Relaxed structures: BeSiN2

Hydrostatic pressure was applied to BeSiN2. The atoms and the lattice relaxed at each pressure.

BeSiN2 (Pna21), at 2.5 GPa, relaxed in r2SCAN (our DFT code):
{"group": "Pna2_1", "cell": {"a": 4.954, "b": 5.721, "c": 4.657}, "sites": [["Be", "4a", 0.0829, 0.1252, 0.9997], ["N", "4a", 0.0794, 0.6225, 0.3741], ["N", "4a", 0.0843, 0.1277, 0.3788], ["Si", "4a", 0.0853, 0.625, 0.9993]]}

BeSiN2 (Pna21), at 2.5 GPa, relaxed in PBEsol (our DFT code):
{"group": "Pna2_1", "cell": {"a": 4.956, "b": 5.719, "c": 4.656}, "sites": [["Be", "4a", 0.0829, 0.1252, 0.9999], ["N", "4a", 0.0804, 0.6235, 0.3753], ["N", "4a", 0.0832, 0.1266, 0.3776], ["Si", "4a", 0.0858, 0.625, 0.9992]]}

BeSiN2 (Pna21), at 5 GPa, relaxed in r2SCAN (our DFT code):
{"group": "Pna2_1", "cell": {"a": 4.939, "b": 5.701, "c": 4.641}, "sites": [["Be", "4a", 0.0829, 0.1252, 0.9998], ["N", "4a", 0.0798, 0.6228, 0.3745], ["N", "4a", 0.0839, 0.1274, 0.3784], ["Si", "4a", 0.0856, 0.625, 0.9993]]}

BeSiN2 (Pna21), at 5 GPa, relaxed in PBEsol (our DFT code):
{"group": "Pna2_1", "cell": {"a": 4.94, "b": 5.699, "c": 4.64}, "sites": [["Be", "4a", 0.0829, 0.1252, 0], ["N", "4a", 0.0807, 0.6238, 0.3757], ["N", "4a", 0.0827, 0.1263, 0.3772], ["Si", "4a", 0.0861, 0.625, 0.9991]]}

BeSiN2 (Pna21), at 10 GPa, relaxed in r2SCAN (our DFT code):
{"group": "Pna2_1", "cell": {"a": 4.909, "b": 5.664, "c": 4.611}, "sites": [["Be", "4a", 0.0827, 0.1252, 0.9999], ["N", "4a", 0.0804, 0.6233, 0.3752], ["N", "4a", 0.0831, 0.1267, 0.3777], ["Si", "4a", 0.086, 0.625, 0.9992]]}

BeSiN2 (Pna21), at 10 GPa, relaxed in PBEsol (our DFT code):
{"group": "Pna2_1", "cell": {"a": 4.91, "b": 5.66, "c": 4.609}, "sites": [["Be", "4a", 0.0828, 0.1251, 0], ["N", "4a", 0.0814, 0.6244, 0.3764], ["N", "4a", 0.082, 0.1256, 0.3765], ["Si", "4a", 0.0865, 0.625, 0.9991]]}

BeSiN2 (Pna21), at 10 GPa, relaxed in LDA (Quantum ESPRESSO):
{"group": "Pna2_1", "cell": {"a": 4.878, "b": 5.619, "c": 4.579}, "sites": [["Be", "4a", 0.0826, 0.1252, 0.0001], ["N", "4a", 0.0816, 0.1254, 0.3762], ["N", "4a", 0.0817, 0.6245, 0.3766], ["Si", "4a", 0.0869, 0.6249, 0.999]]}
